Computed properties of BaCuIn (P-6m2)

BaCuIn was derived from BaPdIn (P-6m2) by replacing Pd by Cu.

How was it computed?
r2SCAN: meta-GGA DFT (our DFT code), gave the structure
HSE06: hybrid DFT (our DFT code), relaxed for itself

Computing times, on virtual CPUs of a shared AMD EPYC server
Method | k-points | One run
r2SCAN (our DFT code) | 10×10×9 | 48 s on 1 CPU
r2SCAN+rVV10 (VASP) | 10×10×9 | not given
HSE06 (our DFT code) | 8×8×7 | 34 s on 4 CPUs
One run is the wall time to compute the 3-atom cell from scratch, at fixed geometry with those k-points, plus any analysis of its bands, orbitals and charges, which differs between methods.

The plasma energy is the unscreened one, from the bands' slopes on the Fermi surface, which was sampled on a fine grid of its own, and not on the k-mesh. It is not the plasmon's energy, which is shifted by transitions between bands. Among metals that have been measured, Drude fits to optical data mostly come within 10% of such values for simple and noble metals. They are up to about 40% lower for transition metals and their compounds, and lower still for strongly correlated ones. The mean over directions is a root mean square. The product ρλ of resistivity and mean free path follows from the Fermi surface alone, which was sampled on a fine grid of its own, and not on the k-mesh. It assumes one mean free path λ for all electrons, and gives neither ρ nor λ by itself. The smaller it is, the less resistivity a thin film's or wire's surfaces add. As a guide to real films it is rough: among metals that have been measured, fits to resistivity against thickness match it for some, and are larger for most, at times tenfold. The mean over directions is a harmonic one. HSE06 tends to make a metal's bands too wide and its moments too large, so a GGA is often nearer to measurement.

Where are the atoms?
The crystal is hexagonal (P-6m2). Its primitive cell in extended XYZ format, in Å:
3
Lattice="4.7291 0 0 -2.3645 4.0955 0 0 0 4.6519" pbc="T T T"
Cu 0 2.73 2.326
In 2.365 1.365 2.326
Ba 0 0 0

What does the calculation predict?
Formation energy (eV/atom): r2SCAN gives −0.242, HSE06 gives −0.229
Volume per atom (Å³): r2SCAN gives 30.03, HSE06 gives 30.54
Drude plasma energy (mean over directions), in eV: r2SCAN gives 4.63
Resistivity times mean free path, ρλ (mean over directions), in 10⁻¹⁶ Ω m²: r2SCAN gives 15.1

It has no band gap in r2SCAN, and the states at the Fermi level are mainly In p. It has none in HSE06 either. Local-orbital LDA in the program SIESTA disagrees on the volume per atom, giving 27.51 Å³.

What is known of its stability?
At 0 K, r2SCAN finds no imaginary vibration at the zone centre, though PBEsol in our DFT code finds an imaginary vibration in a supercell of 648 atoms, which may only come from too few k-points.